Orthorhombic NbReMo2Se8 from first principles

This crystal was modelled from NbWMo2Se8 (Imm2; itself made from WSe2 by substitution) by replacing W by Re.

How was it computed?
Structure relaxed by PBE+D3(BJ) in the program VASP. Also run on that structure: r2SCAN (VASP).

Computing times, on virtual CPUs of a shared server
Method | k-points | One run
PBE+D3(BJ) (VASP) | 9×9×9 | 2.8 min on 16 CPUs
r2SCAN (VASP) | 9×9×9 | 9.4 min on 16 CPUs
One run is the wall time to compute the 12-atom cell from scratch, at fixed geometry with those k-points, plus any analysis of its bands, orbitals and charges, which differs between methods.

Spin-orbit coupling is left out of the properties listed below, though the crystal holds Re. In r2SCAN, the conduction edge lies off the points of symmetry and was only roughly located, which at times puts the electron mass 10% or more off.

Where are the atoms?
The crystal is orthorhombic, Imm2 (No. 44), with a = 3.290 Å, b = 25.490 Å, c = 5.696 Å. Its sites are Se 4d (0, 0.0674, 0.339), 4d (0, 0.1845, 0.669), 4d (0, 0.3157, 0.667), 4d (0, 0.4345, 0.326); Nb 2b (1/2, 0, 0.167); Mo 4d (0, 0.2498, 0.335); Re 2a (0, 0, 0.662). Nb has 6 Se at 2.56 to 2.57 Å; Re has 6 Se at 2.52 Å; Mo has 6 Se at 2.53 Å.

What does the calculation predict?
Property | Method and value
Band gap (eV) | r2SCAN gives 0.74
Formation energy (eV/atom) | PBE+D3(BJ) gives −0.678
Volume per atom (Å³) | PBE+D3(BJ) gives 19.91
Harmonic-mean electron mass (m_e) | r2SCAN gives 0.659
Harmonic-mean hole mass (m_e) | r2SCAN gives 0.86

The tight-binding model GFN1-xTB disagrees on the harmonic-mean hole mass, giving 0.31 m_e. Local-orbital optB88-vdW in the program CP2K disagrees on the volume per atom, giving 21.57 Å³.

What is known of its stability?
At 0 K, local-orbital optB88-vdW in the program CP2K finds no imaginary vibration at the zone centre.